Crystal record: LaTiAu2Zn (I-4m2)

LaTiAu2Zn was built from LaTiPt2Zn (I-4m2) by replacing Pt by Au.

Structure relaxed by r2SCAN in our DFT code. Relaxed separately: the hybrid HSE06 (our DFT code), PBEsol (our DFT code) and the machine-learned potential SevenNet-l3i5.

Computing times, on virtual CPUs of a shared AMD EPYC server
Method | k-points | One run
r2SCAN (our DFT code) | 10×10×10 | 61 s on 1 CPU
r2SCAN (GPAW) | 10×10×10 | not given
PBEsol (our DFT code) | 10×10×10 | 53 s on 1 CPU
r2SCAN+rVV10 (our DFT code) | 10×10×10 | 44 s on 1 CPU
OFR2 (VASP) | 10×10×10 | not given
HSE06 (our DFT code) | 8×8×8 | 71 s on 6 CPUs
SevenNet-l3i5 | n/a | under 1 s on 1 CPU
PBEsol+DMFT (w2dynamics) | 10×10×10 | not given
One run is the wall time to compute the 5-atom cell from scratch, at fixed geometry with those k-points, plus any analysis of its bands, orbitals and charges, which differs between methods. DMFT's k-points and times are for primitive cells, which can have fewer atoms, and one run covers its bands and all the iterations of its loop.

HSE06 tends to make a metal's bands too wide and its moments too large, so a GGA is often nearer to measurement. The density of states is a broadened average over interpolated bands, and can be 20% or more from the value at the Fermi level itself.

data_LaTiAu2Zn
_symmetry_space_group_name_H-M 'I-4m2'
_symmetry_Int_Tables_number 119
_cell_length_a 4.134
_cell_length_b 4.134
_cell_length_c 12.388
_cell_angle_alpha 90
_cell_angle_beta 90
_cell_angle_gamma 90
loop_
_atom_site_label
_atom_site_fract_x
_atom_site_fract_y
_atom_site_fract_z
Ti1 0 0.5 0.25
Zn1 0.5 0 0.25
La1 0 0 0
Au1 0 0 0.3867

Formation energy (eV/atom): r2SCAN gives −0.542, HSE06 gives −0.464, PBEsol gives −0.485, SevenNet-l3i5 gives −0.549
Volume per atom (Å³): r2SCAN gives 21.17, HSE06 gives 21.27, PBEsol gives 20.56, SevenNet-l3i5 gives 21.52
Bulk modulus (GPa): PBEsol gives 105, SevenNet-l3i5 gives 83
Density of states at E_F (states/eV per atom): r2SCAN gives 0.94, HSE06 gives 0.67, PBEsol gives 0.98
Shear modulus (GPa): PBEsol gives 23, SevenNet-l3i5 gives 18
Highest phonon at Γ (cm⁻¹): r2SCAN gives 213, HSE06 gives 212, PBEsol gives 215, SevenNet-l3i5 gives 193

It has no band gap in r2SCAN. It has none in HSE06 either. Dynamical mean-field theory (PBEsol+DMFT in w2dynamics; U = 3.7 eV and J = 0.57 eV on Ti d; no 4f states) describes the paramagnet at 600 K. Such results depend on U and J. The paramagnet is a Fermi liquid. It has a mass enhancement of 1.2 and no large unscreened d moment.

At 0 K, r2SCAN finds no imaginary vibration at the zone centre.